Relaxed structures: GaAs

Shear strain was applied to GaAs between [110] and [001]. The strain is the decrease of the right angle between them, in hundredths of a radian. Only the atoms relaxed in the strained cells.

GaAs (F-43m), relaxed in vdW-DF3-opt1 (Quantum ESPRESSO):
{"group": "F-43m", "cell": {"a": 5.653}, "sites": [["As", "4c", 0.25, 0.25, 0.25], ["Ga", "4a", 0, 0, 0]]}

GaAs (F-43m), relaxed in r2SCANh (VASP):
{"group": "F-43m", "cell": {"a": 5.65}, "sites": [["As", "4c", 0.25, 0.25, 0.25], ["Ga", "4a", 0, 0, 0]]}

GaAs (F-43m), +0.75% shear strain between [110] and [001], relaxed in r2SCAN (VASP):
{"group": "Cm", "cell": {"a": 6.916, "b": 4.007, "c": 4.007, "beta": 124.98}, "sites": [["As", "2a", 0.25, 0.5, 0.2507], ["Ga", "2a", 0, 0, 0.9993]]}

GaAs (F-43m), +0.75% shear strain between [110] and [001], relaxed in PBEsol (Quantum ESPRESSO):
{"group": "Cm", "cell": {"a": 6.911, "b": 4.004, "c": 4.004, "beta": 124.98}, "sites": [["As", "2a", 0.25, 0.5, 0.2507], ["Ga", "2a", 0, 0, 0.9993]]}

GaAs (F-43m), +0.75% shear strain between [110] and [001], relaxed in LDA (GPAW):
{"group": "Cm", "cell": {"a": 6.873, "b": 3.982, "c": 3.982, "beta": 124.98}, "sites": [["As", "2a", 0.25, 0, 0.7492], ["Ga", "2a", 0.5, 0.5, 0.0008]]}

GaAs (F-43m), +0.75% shear strain between [110] and [001], relaxed in r2SCAN+D3(BJ) (GPAW):
{"group": "Cm", "cell": {"a": 6.899, "b": 3.997, "c": 3.997, "beta": 124.98}, "sites": [["As", "2a", 0.25, 0.5, 0.2507], ["Ga", "2a", 0, 0, 0.9993]]}

GaAs (F-43m), +0.75% shear strain between [110] and [001], relaxed in HSE06 (VASP):
{"group": "Cm", "cell": {"a": 6.927, "b": 4.013, "c": 4.013, "beta": 124.98}, "sites": [["As", "2a", 0.25, 0.5, 0.2507], ["Ga", "2a", 0, 0, 0.9993]]}

GaAs (F-43m), +0.75% shear strain between [110] and [001], relaxed in r2SCANh (VASP):
{"group": "Cm", "cell": {"a": 6.895, "b": 3.995, "c": 3.995, "beta": 124.98}, "sites": [["As", "2a", 0.25, 0, 0.7493], ["Ga", "2a", 0.5, 0.5, 0.0007]]}

GaAs (F-43m), +1.5% shear strain between [110] and [001], relaxed in r2SCAN (VASP):
{"group": "Cm", "cell": {"a": 6.892, "b": 4.007, "c": 4.008, "beta": 124.69}, "sites": [["As", "2a", 0.25, 0.5, 0.2513], ["Ga", "2a", 0, 0, 0.9987]]}

GaAs (F-43m), +1.5% shear strain between [110] and [001], relaxed in LDA (GPAW):
{"group": "Cm", "cell": {"a": 6.849, "b": 3.982, "c": 3.982, "beta": 124.69}, "sites": [["As", "2a", 0.25, 0, 0.7485], ["Ga", "2a", 0.5, 0.5, 0.0015]]}

GaAs (F-43m), +1.5% shear strain between [110] and [001], relaxed in r2SCAN+D3(BJ) (GPAW):
{"group": "Cm", "cell": {"a": 6.874, "b": 3.997, "c": 3.997, "beta": 124.69}, "sites": [["As", "2a", 0.25, 0.5, 0.2514], ["Ga", "2a", 0, 0, 0.9986]]}

GaAs (F-43m), +1.5% shear strain between [110] and [001], relaxed in HSE06 (VASP):
{"group": "Cm", "cell": {"a": 6.902, "b": 4.013, "c": 4.014, "beta": 124.69}, "sites": [["As", "2a", 0.25, 0.5, 0.2514], ["Ga", "2a", 0, 0, 0.9986]]}

GaAs (F-43m), +1.5% shear strain between [110] and [001], relaxed in r2SCANh (VASP):
{"group": "Cm", "cell": {"a": 6.871, "b": 3.995, "c": 3.995, "beta": 124.69}, "sites": [["As", "2a", 0.25, 0, 0.7485], ["Ga", "2a", 0.5, 0.5, 0.0015]]}

GaAs (F-43m), +2.25% shear strain between [110] and [001], relaxed in r2SCAN (VASP):
{"group": "Cm", "cell": {"a": 6.867, "b": 4.007, "c": 4.008, "beta": 124.4}, "sites": [["As", "2a", 0.2499, 0.5, 0.252], ["Ga", "2a", 0.0001, 0, 0.998]]}

GaAs (F-43m), +2.25% shear strain between [110] and [001], relaxed in PBEsol (Quantum ESPRESSO):
{"group": "Cm", "cell": {"a": 6.862, "b": 4.004, "c": 4.004, "beta": 124.4}, "sites": [["As", "2a", 0.2499, 0.5, 0.2522], ["Ga", "2a", 0.0001, 0, 0.9978]]}

GaAs (F-43m), +2.25% shear strain between [110] and [001], relaxed in LDA (GPAW):
{"group": "Cm", "cell": {"a": 6.825, "b": 3.982, "c": 3.983, "beta": 124.4}, "sites": [["As", "2a", 0.2501, 0, 0.7478], ["Ga", "2a", 0.4999, 0.5, 0.0022]]}

GaAs (F-43m), +2.25% shear strain between [110] and [001], relaxed in vdW-DF3-opt1 (Quantum ESPRESSO):
{"group": "Cm", "cell": {"a": 6.85, "b": 3.997, "c": 3.997, "beta": 124.4}, "sites": [["As", "2a", 0.2499, 0.5, 0.2521], ["Ga", "2a", 0.0001, 0, 0.9979]]}

GaAs (F-43m), +2.25% shear strain between [110] and [001], relaxed in r2SCAN+D3(BJ) (GPAW):
{"group": "Cm", "cell": {"a": 6.85, "b": 3.997, "c": 3.997, "beta": 124.4}, "sites": [["As", "2a", 0.25, 0.5, 0.2522], ["Ga", "2a", 0.0001, 0, 0.9978]]}

GaAs (F-43m), +2.25% shear strain between [110] and [001], relaxed in HSE06 (VASP):
{"group": "Cm", "cell": {"a": 6.878, "b": 4.013, "c": 4.014, "beta": 124.4}, "sites": [["As", "2a", 0.25, 0.5, 0.2521], ["Ga", "2a", 0, 0, 0.9979]]}

GaAs (F-43m), +2.25% shear strain between [110] and [001], relaxed in r2SCANh (VASP):
{"group": "Cm", "cell": {"a": 6.846, "b": 3.995, "c": 3.995, "beta": 124.4}, "sites": [["As", "2a", 0.25, 0, 0.7478], ["Ga", "2a", 0.5, 0.5, 0.0022]]}
